Relaxed structures: Ta4Al5

In Ta4Al5, one Al atom in 15 (next to 8 Al and 4 Ta) was replaced by Zn, Sn or Pb. All runs used one cell of 27 atoms, in which the atoms and the lattice relaxed.

Ta4Al5 (I4/mmm), relaxed in r2SCAN+rVV10:
{"group": "I4/mmm", "cell": {"a": 8.812, "c": 3.762}, "sites": [["Al", "2a", 0, 0, 0], ["Al", "8h", 0.1705, 0.1705, 0.5], ["Ta", "8i", 0, 0.3201, 0]]}

Ta4Al5 (I4/mmm), relaxed in HSE06:
{"group": "I4/mmm", "cell": {"a": 8.835, "c": 3.768}, "sites": [["Al", "2a", 0, 0, 0], ["Al", "8h", 0.1711, 0.1711, 0.5], ["Ta", "8i", 0, 0.3192, 0]]}

Zn substituting for Al (next to 8 Al and 4 Ta) in Ta4Al5 (I4/mmm), 1 in 15, relaxed in r2SCAN:
{"group": "I4/mmm", "cell": {"a": 8.84, "c": 11.263}, "sites": [["Al", "4e", 0, 0, 0.335], ["Al", "8h", 0.1714, 0.1714, 0.5], ["Al", "16m", 0.1692, 0.1692, 0.166], ["Ta", "8i", 0, 0.3211, 0], ["Ta", "16n", 0, 0.3204, 0.3332], ["Zn", "2a", 0, 0, 0]]}

Zn substituting for Al (next to 8 Al and 4 Ta) in Ta4Al5 (I4/mmm), 1 in 15, relaxed in PBEsol:
{"group": "I4/mmm", "cell": {"a": 8.814, "c": 11.218}, "sites": [["Al", "4e", 0, 0, 0.335], ["Al", "8h", 0.1713, 0.1713, 0.5], ["Al", "16m", 0.1688, 0.1688, 0.1659], ["Ta", "8i", 0, 0.3224, 0], ["Ta", "16n", 0, 0.3217, 0.3332], ["Zn", "2a", 0, 0, 0]]}

Zn substituting for Al (next to 8 Al and 4 Ta) in Ta4Al5 (I4/mmm), 1 in 15, relaxed in HSE06:
{"group": "I4/mmm", "cell": {"a": 8.853, "c": 11.252}, "sites": [["Al", "4e", 0, 0, 0.3348], ["Al", "8h", 0.172, 0.172, 0.5], ["Al", "16m", 0.1699, 0.1699, 0.166], ["Ta", "8i", 0, 0.321, 0], ["Ta", "16n", 0, 0.3199, 0.3333], ["Zn", "2a", 0, 0, 0]]}

Sn substituting for Al (next to 8 Al and 4 Ta) in Ta4Al5 (I4/mmm), 1 in 15, relaxed in r2SCAN:
{"group": "I4/mmm", "cell": {"a": 8.89, "c": 11.336}, "sites": [["Al", "4e", 0, 0, 0.3307], ["Al", "8h", 0.1699, 0.1699, 0.5], ["Al", "16m", 0.1751, 0.1751, 0.1677], ["Sn", "2a", 0, 0, 0], ["Ta", "8i", 0, 0.3245, 0], ["Ta", "16n", 0, 0.3199, 0.3328]]}

Sn substituting for Al (next to 8 Al and 4 Ta) in Ta4Al5 (I4/mmm), 1 in 15, relaxed in PBEsol:
{"group": "I4/mmm", "cell": {"a": 8.869, "c": 11.282}, "sites": [["Al", "4e", 0, 0, 0.3306], ["Al", "8h", 0.1696, 0.1696, 0.5], ["Al", "16m", 0.1748, 0.1748, 0.1677], ["Sn", "2a", 0, 0, 0], ["Ta", "8i", 0, 0.3261, 0], ["Ta", "16n", 0, 0.3215, 0.3327]]}

Sn substituting for Al (next to 8 Al and 4 Ta) in Ta4Al5 (I4/mmm), 1 in 15, relaxed in HSE06:
{"group": "I4/mmm", "cell": {"a": 8.889, "c": 11.341}, "sites": [["Al", "4e", 0, 0, 0.3306], ["Al", "8h", 0.1705, 0.1705, 0.5], ["Al", "16m", 0.1754, 0.1754, 0.1678], ["Sn", "2a", 0, 0, 0], ["Ta", "8i", 0, 0.324, 0], ["Ta", "16n", 0, 0.3194, 0.3329]]}

Pb substituting for Al (next to 8 Al and 4 Ta) in Ta4Al5 (I4/mmm), 1 in 15, relaxed in r2SCAN:
{"group": "I4/mmm", "cell": {"a": 8.926, "c": 11.329}, "sites": [["Al", "4e", 0, 0, 0.3298], ["Al", "8h", 0.1696, 0.1696, 0.5], ["Al", "16m", 0.1769, 0.1769, 0.1679], ["Pb", "2a", 0, 0, 0], ["Ta", "8i", 0, 0.327, 0], ["Ta", "16n", 0, 0.32, 0.3325]]}

Pb substituting for Al (next to 8 Al and 4 Ta) in Ta4Al5 (I4/mmm), 1 in 15, relaxed in PBEsol:
{"group": "I4/mmm", "cell": {"a": 8.904, "c": 11.277}, "sites": [["Al", "4e", 0, 0, 0.3296], ["Al", "8h", 0.1692, 0.1692, 0.5], ["Al", "16m", 0.1765, 0.1765, 0.1678], ["Pb", "2a", 0, 0, 0], ["Ta", "8i", 0, 0.3287, 0], ["Ta", "16n", 0, 0.3217, 0.3323]]}

Pb substituting for Al (next to 8 Al and 4 Ta) in Ta4Al5 (I4/mmm), 1 in 15, relaxed in r2SCAN+rVV10:
{"group": "I4/mmm", "cell": {"a": 8.91, "c": 11.297}, "sites": [["Al", "4e", 0, 0, 0.3299], ["Al", "8h", 0.1695, 0.1695, 0.5], ["Al", "16m", 0.1766, 0.1766, 0.1679], ["Pb", "2a", 0, 0, 0], ["Ta", "8i", 0, 0.327, 0], ["Ta", "16n", 0, 0.3203, 0.3326]]}

Pb substituting for Al (next to 8 Al and 4 Ta) in Ta4Al5 (I4/mmm), 1 in 15, relaxed in HSE06:
{"group": "I4/mmm", "cell": {"a": 8.922, "c": 11.337}, "sites": [["Al", "4e", 0, 0, 0.3297], ["Al", "8h", 0.1702, 0.1702, 0.5], ["Al", "16m", 0.177, 0.177, 0.1679], ["Pb", "2a", 0, 0, 0], ["Ta", "8i", 0, 0.3264, 0], ["Ta", "16n", 0, 0.3196, 0.3327]]}
